Relaxed structures: Hf3ZrCN3

A uniaxial stress strained Hf3ZrCN3 along [100]. Positive strain is tensile. Indices refer to the conventional cell of the ordered crystal (Pm). The atoms and the rest of the lattice relaxed, so that the only stress is the imposed one.

Hf3ZrCN3 (Pm), +0.8% uniaxial strain along [100], relaxed in PBEsol (VASP):
{"group": "Pm", "cell": {"a": 5.449, "b": 3.152, "c": 5.471, "beta": 90.08}, "sites": [["C", "1a", 0.0016, 0, 0.5012], ["Hf", "1a", 0.333, 0, 0.7479], ["Hf", "1b", 0.1669, 0.5, 0.2541], ["Hf", "1b", 0.8338, 0.5, 0.7462], ["N", "1a", 0.0031, 0, 0.9987], ["N", "1b", 0.4965, 0.5, 0.9973], ["N", "1b", 0.4979, 0.5, 0.5027], ["Zr", "1a", 0.6671, 0, 0.2519]]}

Hf3ZrCN3 (Pm), +1.6% uniaxial strain along [100], relaxed in PBEsol (VASP):
{"group": "Pm", "cell": {"a": 5.441, "b": 3.148, "c": 5.515, "beta": 90.09}, "sites": [["C", "1a", 0.0017, 0, 0.5013], ["Hf", "1a", 0.333, 0, 0.7477], ["Hf", "1b", 0.1668, 0.5, 0.2543], ["Hf", "1b", 0.8339, 0.5, 0.7459], ["N", "1a", 0.0031, 0, 0.9987], ["N", "1b", 0.4965, 0.5, 0.9972], ["N", "1b", 0.4979, 0.5, 0.5028], ["Zr", "1a", 0.6671, 0, 0.2522]]}

Hf3ZrCN3 (Pm), +2.4% uniaxial strain along [100], relaxed in PBEsol (VASP):
{"group": "Pm", "cell": {"a": 5.434, "b": 3.143, "c": 5.558, "beta": 90.1}, "sites": [["C", "1a", 0.0017, 0, 0.5013], ["Hf", "1a", 0.333, 0, 0.7475], ["Hf", "1b", 0.1668, 0.5, 0.2545], ["Hf", "1b", 0.8339, 0.5, 0.7456], ["N", "1a", 0.0031, 0, 0.9986], ["N", "1b", 0.4966, 0.5, 0.997], ["N", "1b", 0.4979, 0.5, 0.503], ["Zr", "1a", 0.6671, 0, 0.2524]]}

Hf3ZrCN3 (Pm), +2.4% uniaxial strain along [100], other dimensions held, relaxed in PBEsol (VASP):
{"group": "Pm", "cell": {"a": 5.457, "b": 3.157, "c": 5.558, "beta": 90.07}, "sites": [["C", "1a", 0.0017, 0, 0.5014], ["Hf", "1a", 0.3329, 0, 0.7475], ["Hf", "1b", 0.1668, 0.5, 0.2546], ["Hf", "1b", 0.8339, 0.5, 0.7455], ["N", "1a", 0.0031, 0, 0.9986], ["N", "1b", 0.4965, 0.5, 0.997], ["N", "1b", 0.4978, 0.5, 0.503], ["Zr", "1a", 0.6672, 0, 0.2524]]}
